SrTiCl6 (R-3m)

SrTiCl6 was derived from SrTiF6 (R-3m) by replacing F by Cl.

r2SCAN: meta-GGA DFT (our DFT code), gave the structure
HSE06: hybrid DFT (Quantum ESPRESSO), at the r2SCAN geometry
PBEsol: plane-wave DFT (our DFT code), relaxed for itself
PET-MAD-S 1.6: machine-learned potential, relaxed for itself

Computing times, on virtual CPUs of a shared AMD EPYC server
Method | k-points | One run
r2SCAN (our DFT code) | 5×5×5 | 38 s on 1 CPU
PBEsol (our DFT code) | 5×5×5 | 23 s on 1 CPU
HSE06 (Quantum ESPRESSO) | 3×3×3 | not given
HSE06+BSE (VASP) | 4×4×4 | not given
PET-MAD-S 1.6 | n/a | under 1 s on 1 CPU
One run is the wall time to compute the 8-atom cell from scratch, at fixed geometry with those k-points, plus any analysis of its bands, orbitals and charges, which differs between methods. The time of a method with +BSE in its name includes its semilocal bands and screening, but not the run whose gap it borrows.

The cell's proportions changed by 58% as it relaxed. A machine-learned potential finds that this structure, once disturbed, distorts and gains at least 17 meV per atom.

The crystal is trigonal, R-3m (No. 166, hexagonal axes), with a = 11.175 Å, c = 7.263 Å. Its sites are Cl 18h (0.1965, 0.0983, 0.310); Ti 3b (0, 0, 1/2); Sr 3a (0, 0, 0).

Band gap (eV): r2SCAN gives 2.35, HSE06 gives 3.37, PBEsol gives 2.08
Formation energy (eV/atom): r2SCAN gives −2.129, PBEsol gives −1.916, PET-MAD-S 1.6 gives −2.152
Volume per atom (Å³): r2SCAN gives 32.73, PBEsol gives 34.20, PET-MAD-S 1.6 gives 33.53
Mean static permittivity: r2SCAN gives 6.3, PBEsol gives 5.7
Harmonic-mean electron mass (m_e): r2SCAN gives 3.128, PBEsol gives 3.018
Harmonic-mean hole mass (m_e): r2SCAN gives 3.46

In r2SCAN the gap is indirect; the valence edge is mainly Cl p; the conduction edge is mainly Ti d. WC in the program Quantum ESPRESSO disagrees on the volume per atom, giving 38.87 Å³. LMBJ in the program VASP has no result, as it failed a test of convergence. Excitons were added by the Bethe-Salpeter equation (HSE06+BSE, in VASP), on r2SCAN bands moved rigidly to the gap of HSE06. In tests, such excitons' binding energies lay 10 to 90% above those of published calculations. The ions are held still. In a polar crystal their screening weakens the real binding, at times severalfold if it is well under 1 eV. HSE06's gap is often 1 to 3 eV too narrow in a wide-gap crystal, and about 1 eV in a thin film, which puts the excitons too low by as much, and an index up to 15% too high. In HSE06+BSE, the lowest direct exciton's binding energy is 2.44 eV and the lowest bright exciton's energy is 1.85 eV. The binding energy counts from the smallest direct gap, and that exciton is dark or weak.

At 0 K, r2SCAN finds it unstable, with imaginary vibration at the zone centre (down to 27i cm⁻¹).